Relaxed structures: La

The outermost plane of La on both faces of a (0001) film of La was replaced by Ca, Ce or Gd. The film has 5 atoms in its cell. They relaxed, at the in-plane lattice that an earlier step gave it.

A (0001) film of La, about 15 Å thick, relaxed in PBEsol (VASP):
5
Lattice="3.6581 0 0 -1.829 3.168 0 0 0 24.8995" pbc="T T F"
La 0 2.112 6.509
La 1.829 1.056 9.414
La 0 2.112 12.45
La 1.829 1.056 15.486
La 0 2.112 18.39

A (0001) film of La, about 15 Å thick, with Ca for the outermost La, relaxed in PBEsol (VASP):
5
Lattice="3.6581 0 0 -1.829 3.168 0 0 0 24.8779" pbc="T T F"
Ca 0 2.112 6.366
La 1.829 1.056 9.467
La 0 2.112 12.439
La 1.829 1.056 15.411
Ca 0 2.112 18.512

A (0001) film of La, about 15 Å thick, with Ce for the outermost La, spin-polarized, relaxed in PBEsol (VASP):
5
Lattice="3.6581 0 0 -1.829 3.168 0 0 0 24.8779" pbc="T T F"
Ce 0 2.112 6.67
La 1.829 1.056 9.377
La 0 2.112 12.439
La 1.829 1.056 15.501
Ce 0 2.112 18.208
